Crystal record: LaAuSeSO8 (P3m1)

LaAuSeSO8 was derived from LaAgS2O8 (P-3m1) by replacing 50% of the S by Se in an ordered pattern, then replacing Ag by Au.

How was it computed?
We optimised the atoms and lattice with plane-wave r2SCAN in VASP, keeping the symmetry. We then ran G0W0@r2SCAN (VASP) on the result. For comparison we relaxed it with PBEsol (GPAW).

Computing times, on virtual CPUs of a shared AMD EPYC server
Method | k-points | One run
r2SCAN (VASP) | 6×6×4 | not given
r2SCAN (GPAW) | 6×6×4 | 13 min on 8 CPUs
PBEsol (GPAW) | 6×6×4 | 3.5 min on 4 CPUs
SCAN (VASP) | 6×6×4 | not given
TM (VASP) | 6×6×4 | not given
TPSSh (VASP) | 3×3×2 | not given
HSE06 (VASP) | 3×3×2 | not given
G0W0@r2SCAN (VASP) | 3×3×2 | not given
evGW@r2SCAN (VASP) | 3×3×2 | not given
G0W0+BSE (VASP) | 5×5×3 | not given
One run is the wall time to compute the 12-atom cell from scratch, at fixed geometry with those k-points, plus any analysis of its bands, orbitals and charges, which differs between methods. The time of a method with +BSE in its name includes its semilocal bands and screening, but not the run whose gap it borrows.

A machine-learned potential finds that this structure, once disturbed, distorts and gains at least 109 meV per atom. The G0W0@r2SCAN gap is rough, as its basis and k-mesh aren't fully converged. The formation energy's elemental references include the S8 molecule.

Where are the atoms?
The crystal is trigonal, P3m1 (No. 156), with a = 5.336 Å, c = 7.776 Å. Its sites are O 1b (1/3, 2/3, 0.522), 1c (2/3, 1/3, 0.498), 3d (0.1628, 0.3256, 0.245), 3d (0.3628, 0.1814, 0.749); Se 1b (1/3, 2/3, 0.308); S 1c (2/3, 1/3, 0.689); Au 1a (0, 0, 0.996); La 1a (0, 0, 0.507).

What does the calculation predict?
Band gap (eV): r2SCAN gives 1.87, G0W0@r2SCAN gives 4.07, PBEsol gives 1.38
Formation energy (eV/atom): r2SCAN gives −1.494, PBEsol gives −1.367
Volume per atom (Å³): r2SCAN gives 15.98, PBEsol gives 15.79
Harmonic-mean electron mass (m_e): r2SCAN gives 0.606, PBEsol gives 0.572

In r2SCAN the gap is indirect; the valence edge is mainly Au d; the conduction edge is mainly Au s and O p. evGW@r2SCAN tends to overestimate gaps. The self-consistent evGW@r2SCAN in the program VASP gives a band gap of 5.08 eV.

What is known of its stability?
At 0 K, the machine-learned potential SevenNet-l3i5 finds it unstable, with imaginary vibration at the zone centre (down to 88i cm⁻¹).